Crystal record: CsK4CuO2Se (P4/mmm)

The starting structure is a calculated one from the Open Quantum Materials Database.

We optimised the atoms and lattice with plane-wave r2SCAN in our DFT code, keeping the symmetry. We then ran the hybrid HSE06 (our DFT code) and local-orbital LDA+U (SIESTA; U = 5.5 eV on Cu 3d) on the result. For comparison we relaxed it with PBEsol (our DFT code).

Computing times, on virtual CPUs of a shared AMD EPYC server
Method | k-points | One run
r2SCAN (our DFT code) | 5×5×3 | 31 s on 1 CPU
PBEsol (our DFT code) | 5×5×3 | 20 s on 1 CPU
LDA+U (SIESTA) | 5×5×3 | not given
r2SCAN+D3(BJ)-ATM (our DFT code) | 5×5×3 | 19 s on 1 CPU
mBEEF (VASP) | 5×5×3 | not given
HSE06 (our DFT code) | 3×3×2 | 51 s on 1 CPU
HISS (our DFT code) | 3×3×2 | 64 s on 1 CPU
One run is the wall time to compute the 9-atom cell from scratch, at fixed geometry with those k-points, plus any analysis of its bands, orbitals and charges, which differs between methods.

The crystal is tetragonal (P4/mmm). Its primitive cell in POSCAR format:
CsK4CuO2Se
1.0
0 5.3031 0
0 0 5.3031
9.3125 0 0
O K Cu Se Cs
2 4 1 1 1
Direct
0 0 0.3089
0 0 0.6911
0 0.5 0.2612
0 0.5 0.7388
0.5 0 0.2612
0.5 0 0.7388
0 0 0.5
0.5 0.5 0
0 0 0

Cs has 2 O at 2.88 and 4 Se at 3.75 Å; K has 2 O at 2.69 and 2 Se at 3.60 Å.

Property | Method and value
Band gap (eV) | r2SCAN gives 1.44, HSE06 gives 2.56, PBEsol gives 1.14, LDA+U gives 1.44
Formation energy (eV/atom) | r2SCAN gives −1.224, PBEsol gives −1.090
Volume per atom (Å³) | r2SCAN gives 29.10, PBEsol gives 28.40
Mean static permittivity | r2SCAN gives 8.1
Bulk modulus (GPa) | PBEsol gives 26
Harmonic-mean electron mass (m_e) | r2SCAN gives 0.770, PBEsol gives 0.640, LDA+U gives 0.521
Mean electronic permittivity | r2SCAN gives 3.20
Shear modulus (GPa) | PBEsol gives 11
Debye temperature from elasticity (K) | PBEsol gives 211
Highest TO phonon at Γ (cm⁻¹) | r2SCAN gives 637, PBEsol gives 630

In r2SCAN the gap is nearly direct; the valence edge is mainly O p and Cu d.

At 0 K, r2SCAN finds no imaginary vibration at the zone centre, though the machine-learned potential MACE-MPA-0 finds a vibration that is very soft or unstable.